Computed properties of FeRh4Ge3 (P4/mmm)

FeRh4Ge3 was modelled from FeCo4Ga3 (P4/mmm) by replacing Ga by Ge, then replacing Co by Rh.

How was it computed?
The DFT code relaxed the cell in PBEsol, with the DFT code's soft PAW datasets, plane waves to 420 eV, Gaussian smearing of 0.1 eV. A copy was also relaxed with the hybrid HSE06 and the machine-learned potential PET-OMat-S.

Computing times, on virtual CPUs of a shared AMD EPYC server
Method | k-points | One run
PBEsol | 14×14×4 | 96 s on 1 CPU
r2SCAN | 14×14×4 | 89 s on 1 CPU
HSE06 | 11×11×3 | 45 s on 12 CPUs
HSEsol | 11×11×3 | 42 s on 12 CPUs
PET-OMat-S | n/a | under 1 s on 1 CPU
PBEsol+DMFT (w2dynamics) | 14×14×4 | not given
One run is the wall time to compute the 8-atom cell from scratch, at fixed geometry with those k-points, plus any analysis of its bands, orbitals and charges, which differs between methods. DMFT's k-points and times are for primitive cells, which can have fewer atoms, and one run covers its bands and all the iterations of its loop.

A machine-learned potential finds that this structure, once disturbed, distorts and gains at least 25 meV per atom. HSE06 tends to make a metal's bands too wide and its moments too large, so a GGA is often nearer to measurement. The density of states is a broadened average over interpolated bands, and can be 20% or more from the value at the Fermi level itself. Bulk FeRh4Ge3 was computed with parallel spins. At its relaxed geometry under PBEsol, the lower of two antiparallel starts ends within 15 meV per magnetic atom, so the true order is left open.

Where are the atoms?
data_FeRh4Ge3
_symmetry_space_group_name_H-M 'P4/mmm'
_symmetry_Int_Tables_number 123
_cell_length_a 3.087
_cell_length_b 3.087
_cell_length_c 11.474
_cell_angle_alpha 90
_cell_angle_beta 90
_cell_angle_gamma 90
loop_
_atom_site_label
_atom_site_fract_x
_atom_site_fract_y
_atom_site_fract_z
Fe1 0 0 0
Rh1 0.5 0.5 0.1241
Rh2 0.5 0.5 0.3748
Ge1 0 0 0.5
Ge2 0 0 0.2408

What does the calculation predict?
Formation energy (eV/atom): PBEsol gives −0.294, HSE06 gives −0.494, PET-OMat-S gives −0.267
Spin moment per atom (μB): PBEsol gives 0.46, HSE06 gives 0.54
Volume per atom (Å³): PBEsol gives 13.67, HSE06 gives 13.79, PET-OMat-S gives 14.24
Density of states at E_F (states/eV per atom): PBEsol gives 0.91, HSE06 gives 0.39

It has no band gap in PBEsol, and the states at the Fermi level are mainly Rh d and Fe d. It has none in HSE06 or HSEsol either. Dynamical mean-field theory (PBEsol+DMFT in w2dynamics; U = 6.6 eV and J = 0.82 eV on Fe d; U = 4.5 eV and J = 0.67 eV on Rh d) describes the paramagnet at 600 K. Such results depend on U and J. The paramagnet is a metal whose carriers scatter strongly off the large moments of Fe, so no mass enhancement is given. It has unscreened d moments of up to 2.8 μB.

What is known of its stability?
At 0 K, PBEsol finds it unstable against strain.